Relaxed structures: MnFe

One point defect at a time was put into MnFe: Fe vacancy; Fe-on-Mn antisite. The perfect cell has 32 atoms. Its lattice was held, and the atoms relaxed.

A neutral Fe vacancy in MnFe (Pm-3m), 32-atom cell, spin-polarized, relaxed in LDA:
{"group": "Fm-3m", "cell": {"a": 10.965}, "sites": [["Fe", "4b", 0, 0, 0.5], ["Fe", "8c", 0.25, 0.25, 0.25], ["Fe", "24d", 0, 0.25, 0.25], ["Fe", "24e", 0, 0, 0.2501], ["Mn", "32f", 0.121, 0.121, 0.121], ["Mn", "32f", 0.1253, 0.1253, 0.3747]]}
